Crystal record: Mg16Fe12Hg (Cm)

The starting structure is that of Mg16HgAl12 (R3m), with Al replaced by Fe.

VASP relaxed the atoms and the lattice in PBE, with PBE PAW potentials (Mg, Fe_pv, Hg), a 520 eV cutoff, Gaussian smearing of 0.1 eV and 4×4×4 k-points along the computed cell's own vectors. The spins are collinear and spin–orbit coupling is left out, so no moment has an orbital part. An atom's moment is the part within a sphere round it, so the atoms' moments needn't add up to the cell's. In a test, such moments on V to Ni lay typically 0.2 to 0.4 μB from measured ordered moments. In a test, a search of spin orders like the one below ended with antiparallel spins for three in four known antiferromagnets, and with parallel ones for seven in eight ferromagnets.

Computing times, on virtual CPUs of a shared Intel Xeon server
Method | k-points | Work | Runs | Total CPU time
PBE (VASP) | 4×4×4 | 1 cell of 29 atoms, relaxed | 17 | 53 h
A total includes any relaxation, mostly from another method's geometry, and further runs for band edges, spin states, other properties or references, whose cells and meshes can differ.

The relaxed crystal lies within 0.1 Å of the higher symmetry R3m. In a test of crystals so near a higher symmetry, about one in twenty had stopped over 1 meV per atom short of its minimum. The PBE formation energy is against the pure elements, each relaxed by the same method, and has no fitted corrections. In a test on known compounds, such values lay typically 0.05 eV per atom from measured enthalpies, and over 0.18 in one case of ten.

The crystal is monoclinic, Cm (No. 8), with a = 9.853 Å, b = 13.877 Å, c = 8.522 Å, β = 124.8°. These and the sites are of the conventional cell, and the computed one has 29 atoms.

Element | Site | Position | Spin moment in PBE (μB)
Mg | 4b | 0.1753, 0.1762, 0.0006 | −0.01
Mg | 4b | 0.4861, 0.1991, 0.6840 | −0.02
Mg | 2a | 0.9992, 0, 0.0030 | −0.02
Mg | 4b | 0.0527, 0.3465, 0.3976 | −0.02
Mg | 4b | 0.1585, 0.1582, 0.6012 | 0.00
Mg | 2a | 0.3963, 0, 0.7067 | −0.01
Mg | 4b | 0.3017, 0.3010, 0.3208 | −0.01
Mg | 2a | 0.9997, 0, 0.3434 | −0.03
Mg | 4b | 0.4589, 0.1413, 0.9987 | −0.02
Mg | 2a | 0.6869, 0, 0.2872 | 0.00
Fe | 4b | 0.4968, 0.3235, 0.1709 | 2.26
Fe | 4b | 0.2582, 0.0863, 0.3417 | 2.23
Fe | 4b | 0.3292, 0.3245, 0.8324 | 2.11
Fe | 4b | 0.2418, 0.4089, 0.0017 | 2.29
Fe | 4b | 0.4188, 0.4150, 0.6569 | −2.24
Fe | 2a | 0.1697, 0, 0.8256 | −2.16
Fe | 2a | 0.3414, 0, 0.1685 | 2.00
Hg | 2a | 0.6509, 0, 0.6525 | −0.01

Net spin moment of the 29-atom cell: PBE gives 12.45 μB
Formation energy: PBE gives 0.180 eV/atom
Volume: PBE gives 16.50 Å³ per atom

In PBE the state given has antiparallel spins that don't cancel, and no gap or one of under 0.1 eV. Its spins started with sizes of 3 μB on Fe. The crystal was first relaxed from a start with parallel spins, and two other patterns of signs were then tried at that geometry. The lower lay 34 meV per atom of Fe below the first state, so it was relaxed in its turn and is the one given. The first had parallel spins, with a net moment of 26.29 μB for this cell. An order that wasn't tried may lie lower. The relaxation kept the symmetry of the atoms and their starting spins. Any distortions of under 0.02 Å were then averaged out. The crystal started in the space group R3m and ended in Cm. That change may belong to this one state at 0 K, and need not be seen in a sample.

As the formation energy is positive, the crystal is unstable against its elements in this method.